Relaxed structures: IrCo2Cu2Al5

In IrCo2Cu2Al5, every Ir atom was replaced by Rh, Ag or Pt. Each began in the structure of IrCo2Cu2Al5, and the atoms and the lattice relaxed within its symmetry.

IrCo2Cu2Al5 (C2/m), relaxed in PBEsol (VASP):
{"group": "C2/m", "cell": {"a": 11.948, "b": 3.976, "c": 6.647, "beta": 122.11}, "sites": [["Al", "2d", 0, 0.5, 0.5], ["Al", "4i", 0.1331, 0.5, 0.2395], ["Al", "4i", 0.1599, 0, 0.8616], ["Co", "4i", 0.2355, 0.5, 0.7107], ["Cu", "4i", 0.1117, 0, 0.4532], ["Ir", "2a", 0, 0, 0]]}

RhCo2Cu2Al5 (C2/m), relaxed in PBEsol (VASP):
{"group": "C2/m", "cell": {"a": 11.944, "b": 3.966, "c": 6.592, "beta": 121.7}, "sites": [["Al", "2d", 0, 0.5, 0.5], ["Al", "4i", 0.1327, 0.5, 0.2352], ["Al", "4i", 0.1604, 0, 0.864], ["Co", "4i", 0.2349, 0.5, 0.7065], ["Cu", "4i", 0.1109, 0, 0.4527], ["Rh", "2a", 0, 0, 0]]}

AgCo2Cu2Al5 (C2/m), relaxed in PBEsol (VASP):
{"group": "C2/m", "cell": {"a": 12.034, "b": 4.023, "c": 6.703, "beta": 122.26}, "sites": [["Ag", "2a", 0, 0, 0], ["Al", "2d", 0, 0.5, 0.5], ["Al", "4i", 0.1459, 0.5, 0.2693], ["Al", "4i", 0.1699, 0, 0.8639], ["Co", "4i", 0.2356, 0.5, 0.71], ["Cu", "4i", 0.1045, 0, 0.4499]]}

PtCo2Cu2Al5 (C2/m), relaxed in r2SCAN (VASP):
{"group": "C2/m", "cell": {"a": 11.947, "b": 4.0, "c": 6.664, "beta": 122.16}, "sites": [["Al", "2d", 0, 0.5, 0.5], ["Al", "4i", 0.1359, 0.5, 0.2465], ["Al", "4i", 0.1641, 0, 0.8641], ["Co", "4i", 0.2353, 0.5, 0.7078], ["Cu", "4i", 0.1086, 0, 0.4531], ["Pt", "2a", 0, 0, 0]]}

PtCo2Cu2Al5 (C2/m), relaxed in PBEsol (VASP):
{"group": "C2/m", "cell": {"a": 11.936, "b": 3.998, "c": 6.662, "beta": 122.27}, "sites": [["Al", "2d", 0, 0.5, 0.5], ["Al", "4i", 0.1355, 0.5, 0.2461], ["Al", "4i", 0.1632, 0, 0.8631], ["Co", "4i", 0.2354, 0.5, 0.7086], ["Cu", "4i", 0.1099, 0, 0.4532], ["Pt", "2a", 0, 0, 0]]}
